Orthorhombic La4Au3Cu from first principles

La4Au3Cu was modelled from La4Ir3Cu (Pmm2) by replacing Ir by Au.

How was it computed?
We optimised the atoms and lattice with plane-wave r2SCAN in VASP, keeping the symmetry. We then ran OFR2 (VASP) on the result. For comparison we relaxed it with PBEsol (VASP) and the machine-learned potential PET-OMat-S.

Computing times, on virtual CPUs of a shared Intel Xeon server
Method | k-points | One run
r2SCAN (VASP) | 10×9×4 | 4.7 min on 16 CPUs
PBEsol (VASP) | 10×9×4 | 3.1 min on 8 CPUs
OFR2 (VASP) | 10×9×4 | 27 min on 8 CPUs
PET-OMat-S | n/a | under 1 s on 1 CPU
One run is the wall time to compute the 8-atom cell from scratch, at fixed geometry with those k-points, plus any analysis of its bands, orbitals and charges, which differs between methods.

OFR2 is an orbital-free form of r2SCAN, made for metals, which takes the density's Laplacian in place of the kinetic energy density. The density of states is a broadened average over interpolated bands, and can be 20% or more from the value at the Fermi level itself.

Where are the atoms?
The crystal is orthorhombic (Pmm2). Its primitive cell in JSON:
{"lattice_angstrom": [[3.989, 0.0, 0.0], [0.0, 4.761, 0.0], [0.0, 0.0, 11.4276]], "species": ["Cu", "La", "La", "La", "La", "Au", "Au", "Au"], "fractional": [[0.5, 0.5, 0.0613], [0.0, 0.0, 0.0049], [0.0, 0.5, 0.27], [0.5, 0.0, 0.5021], [0.5, 0.5, 0.7774], [0.0, 0.0, 0.7258], [0.0, 0.5, 0.5509], [0.5, 0.0, 0.2165]]}

What does the calculation predict?
Method | Formation energy (eV/atom) | Volume per atom (Å³) | Bulk modulus (GPa) | Density of states at E_F (states/eV per atom)
r2SCAN | −0.727 | 27.13 | n/a | 0.72
PBEsol | −0.620 | 25.99 | n/a | 0.81
PET-OMat-S | −0.674 | 27.33 | 58 | n/a
OFR2 | n/a | n/a | n/a | 0.78

It has no band gap in r2SCAN. r2SCAN in the program GPAW has no result, as it didn't converge within the allowed steps.

What is known of its stability?
At 0 K, PET-OMat-S finds no imaginary vibration in a supercell of 64 atoms.